Relaxed structures: Fe3Sn

In Fe3Sn, the spins of the Fe atoms were started parallel, alternating in sign from one plane of Fe to the next, or absent. The atoms, the lattice and the sizes of the moments relaxed in each state.

Fe3Sn (P63/mmc), spins alternating (0001) planes, relaxed in PBEsol (Quantum ESPRESSO) (doubtful):
{"group": "P6_3/mmc", "cell": {"a": 5.262, "c": 4.374}, "sites": [["Fe", "6h", 0.1541, 0.3082, 0.25], ["Sn", "2d", "1/3", "2/3", 0.75]]}
